Relaxed structures: HgBa2CuO4

Biaxial strain was applied to HgBa2CuO4 in the (001) plane. Positive strain is tensile. Indices refer to the conventional cell of the ordered crystal (P4/mmm). The atoms and the rest of the lattice relaxed, so that the only stress is the imposed one.

HgBa2CuO4 (P4/mmm), relaxed in PBEsol (VASP):
{"group": "P4/mmm", "cell": {"a": 3.857, "c": 9.556}, "sites": [["Ba", "2h", 0.5, 0.5, 0.3038], ["Cu", "1b", 0, 0, 0.5], ["Hg", "1a", 0, 0, 0], ["O", "2e", 0, 0.5, 0.5], ["O", "2g", 0, 0, 0.2084]]}

HgBa2CuO4 (P4/mmm), relaxed in BLYP (SIESTA):
{"group": "P4/mmm", "cell": {"a": 3.98, "c": 9.931}, "sites": [["Ba", "2h", 0.5, 0.5, 0.3044], ["Cu", "1b", 0, 0, 0.5], ["Hg", "1a", 0, 0, 0], ["O", "2e", 0, 0.5, 0.5], ["O", "2g", 0, 0, 0.205]]}

HgBa2CuO4 (P4/mmm), -3% biaxial strain in the (001) plane, relaxed in LDA (our DFT code):
{"group": "P4/mmm", "cell": {"a": 3.688, "c": 9.625}, "sites": [["Ba", "2h", 0.5, 0.5, 0.3008], ["Cu", "1b", 0, 0, 0.5], ["Hg", "1a", 0, 0, 0], ["O", "2e", 0, 0.5, 0.5], ["O", "2g", 0, 0, 0.2031]]}

HgBa2CuO4 (P4/mmm), -3% biaxial strain in the (001) plane, relaxed in PBEsol (VASP):
{"group": "P4/mmm", "cell": {"a": 3.741, "c": 9.765}, "sites": [["Ba", "2h", 0.5, 0.5, 0.3033], ["Cu", "1b", 0, 0, 0.5], ["Hg", "1a", 0, 0, 0], ["O", "2e", 0, 0.5, 0.5], ["O", "2g", 0, 0, 0.2039]]}

HgBa2CuO4 (P4/mmm), -3% biaxial strain in the (001) plane, relaxed in BLYP (SIESTA):
{"group": "P4/mmm", "cell": {"a": 3.861, "c": 10.102}, "sites": [["Ba", "2h", 0.5, 0.5, 0.3037], ["Cu", "1b", 0, 0, 0.5], ["Hg", "1a", 0, 0, 0], ["O", "2e", 0, 0.5, 0.5], ["O", "2g", 0, 0, 0.2012]]}

HgBa2CuO4 (P4/mmm), -1.5% biaxial strain in the (001) plane, relaxed in LDA (our DFT code):
{"group": "P4/mmm", "cell": {"a": 3.745, "c": 9.527}, "sites": [["Ba", "2h", 0.5, 0.5, 0.3019], ["Cu", "1b", 0, 0, 0.5], ["Hg", "1a", 0, 0, 0], ["O", "2e", 0, 0.5, 0.5], ["O", "2g", 0, 0, 0.2051]]}

HgBa2CuO4 (P4/mmm), -1.5% biaxial strain in the (001) plane, relaxed in PBEsol (VASP):
{"group": "P4/mmm", "cell": {"a": 3.799, "c": 9.659}, "sites": [["Ba", "2h", 0.5, 0.5, 0.3036], ["Cu", "1b", 0, 0, 0.5], ["Hg", "1a", 0, 0, 0], ["O", "2e", 0, 0.5, 0.5], ["O", "2g", 0, 0, 0.2062]]}

HgBa2CuO4 (P4/mmm), -1.5% biaxial strain in the (001) plane, relaxed in BLYP (SIESTA):
{"group": "P4/mmm", "cell": {"a": 3.921, "c": 10.014}, "sites": [["Ba", "2h", 0.5, 0.5, 0.304], ["Cu", "1b", 0, 0, 0.5], ["Hg", "1a", 0, 0, 0], ["O", "2e", 0, 0.5, 0.5], ["O", "2g", 0, 0, 0.2031]]}

HgBa2CuO4 (P4/mmm), +1.5% biaxial strain in the (001) plane, relaxed in LDA (our DFT code):
{"group": "P4/mmm", "cell": {"a": 3.859, "c": 9.307}, "sites": [["Ba", "2h", 0.5, 0.5, 0.3023], ["Cu", "1b", 0, 0, 0.5], ["Hg", "1a", 0, 0, 0], ["O", "2e", 0, 0.5, 0.5], ["O", "2g", 0, 0, 0.2101]]}

HgBa2CuO4 (P4/mmm), +1.5% biaxial strain in the (001) plane, relaxed in PBEsol (VASP):
{"group": "P4/mmm", "cell": {"a": 3.915, "c": 9.453}, "sites": [["Ba", "2h", 0.5, 0.5, 0.304], ["Cu", "1b", 0, 0, 0.5], ["Hg", "1a", 0, 0, 0], ["O", "2e", 0, 0.5, 0.5], ["O", "2g", 0, 0, 0.2108]]}

HgBa2CuO4 (P4/mmm), +1.5% biaxial strain in the (001) plane, relaxed in BLYP (SIESTA):
{"group": "P4/mmm", "cell": {"a": 4.04, "c": 9.855}, "sites": [["Ba", "2h", 0.5, 0.5, 0.3048], ["Cu", "1b", 0, 0, 0.5], ["Hg", "1a", 0, 0, 0], ["O", "2e", 0, 0.5, 0.5], ["O", "2g", 0, 0, 0.2067]]}

HgBa2CuO4 (P4/mmm), +3% biaxial strain in the (001) plane, relaxed in LDA (our DFT code) (doubtful):
{"group": "P4/mmm", "cell": {"a": 3.916, "c": 9.199}, "sites": [["Ba", "2h", 0.5, 0.5, 0.3025], ["Cu", "1b", 0, 0, 0.5], ["Hg", "1a", 0, 0, 0], ["O", "2e", 0, 0.5, 0.5], ["O", "2g", 0, 0, 0.2127]]}

HgBa2CuO4 (P4/mmm), +3% biaxial strain in the (001) plane, relaxed in PBEsol (VASP):
{"group": "P4/mmm", "cell": {"a": 3.973, "c": 9.354}, "sites": [["Ba", "2h", 0.5, 0.5, 0.3044], ["Cu", "1b", 0, 0, 0.5], ["Hg", "1a", 0, 0, 0], ["O", "2e", 0, 0.5, 0.5], ["O", "2g", 0, 0, 0.2131]]}

HgBa2CuO4 (P4/mmm), +3% biaxial strain in the (001) plane, relaxed in r2SCAN (our DFT code):
{"group": "P4/mmm", "cell": {"a": 3.998, "c": 9.465}, "sites": [["Ba", "2h", 0.5, 0.5, 0.3045], ["Cu", "1b", 0, 0, 0.5], ["Hg", "1a", 0, 0, 0], ["O", "2e", 0, 0.5, 0.5], ["O", "2g", 0, 0, 0.209]]}

HgBa2CuO4 (P4/mmm), +3% biaxial strain in the (001) plane, relaxed in BLYP (SIESTA):
{"group": "P4/mmm", "cell": {"a": 4.1, "c": 9.773}, "sites": [["Ba", "2h", 0.5, 0.5, 0.3052], ["Cu", "1b", 0, 0, 0.5], ["Hg", "1a", 0, 0, 0], ["O", "2e", 0, 0.5, 0.5], ["O", "2g", 0, 0, 0.2085]]}

HgBa2CuO4 (P4/mmm), +3% biaxial strain in the (001) plane, other dimensions held, relaxed in LDA (our DFT code):
{"group": "P4/mmm", "cell": {"a": 3.916, "c": 9.417}, "sites": [["Ba", "2h", 0.5, 0.5, 0.3045], ["Cu", "1b", 0, 0, 0.5], ["Hg", "1a", 0, 0, 0], ["O", "2e", 0, 0.5, 0.5], ["O", "2g", 0, 0, 0.2083]]}

HgBa2CuO4 (P4/mmm), +3% biaxial strain in the (001) plane, other dimensions held, relaxed in PBEsol (VASP):
{"group": "P4/mmm", "cell": {"a": 3.973, "c": 9.555}, "sites": [["Ba", "2h", 0.5, 0.5, 0.3061], ["Cu", "1b", 0, 0, 0.5], ["Hg", "1a", 0, 0, 0], ["O", "2e", 0, 0.5, 0.5], ["O", "2g", 0, 0, 0.2092]]}

HgBa2CuO4 (P4/mmm), +3% biaxial strain in the (001) plane, other dimensions held, relaxed in BLYP (SIESTA):
{"group": "P4/mmm", "cell": {"a": 4.1, "c": 9.932}, "sites": [["Ba", "2h", 0.5, 0.5, 0.3066], ["Cu", "1b", 0, 0, 0.5], ["Hg", "1a", 0, 0, 0], ["O", "2e", 0, 0.5, 0.5], ["O", "2g", 0, 0, 0.2058]]}
